Crystal record: NbSnSSe3 (Cm)

This crystal was built from HfSnSSe3 (Cm; itself made from SnSe2 by substitution) by replacing Hf by Nb.

r2SCAN+rVV10: meta-GGA DFT (VASP), gave the structure
HSE06: hybrid DFT (VASP), at the r2SCAN+rVV10 geometry
rev-vdW-DF2: plane-wave DFT (VASP), relaxed for itself

Computing times, on virtual CPUs of a shared Intel Xeon server
Method | k-points | One run
r2SCAN+rVV10 (VASP) | 10×6×10 | 2.5 min on 8 CPUs
rev-vdW-DF2 (VASP) | 10×6×10 | 2.9 min on 4 CPUs
HSE06 (VASP) | 8×6×8 | 25 min on 16 CPUs
One run is the wall time to compute the 6-atom cell from scratch, at fixed geometry with those k-points, plus any analysis of its bands, orbitals and charges, which differs between methods. HSE06 (VASP) takes its exact exchange from every second k-point along each axis.

The formation energy's elemental references include the S8 molecule. HSE06 tends to make a metal's bands too wide and its moments too large, so a GGA is often nearer to measurement. The density of states is a broadened average over interpolated bands, and can be 20% or more from the value at the Fermi level itself.

The crystal is monoclinic (Cm). Its primitive cell in POSCAR format:
NbSnSSe3
1.0
0 3.6681 0
-3.011 0 5.9423
6.8146 -1.834 -0.2051
S Se Sn Nb
1 3 1 1
Direct
0.8862 0.2068 0.7725
0.1299 0.8312 0.2598
0.3658 0.6949 0.7317
0.6229 0.2643 0.2458
0.5154 0.5132 0.0308
0.9797 0.9896 0.9593

Method | Formation energy (eV/atom) | Volume per atom (Å³) | Density of states at E_F (states/eV per atom)
r2SCAN+rVV10 | −0.699 | 24.38 | 0.40
HSE06 | n/a | n/a | 0.26
rev-vdW-DF2 | −0.608 | 24.17 | 0.40

It has no band gap in r2SCAN+rVV10, and the states at the Fermi level are mainly Nb d and Se p. It has none in HSE06 either.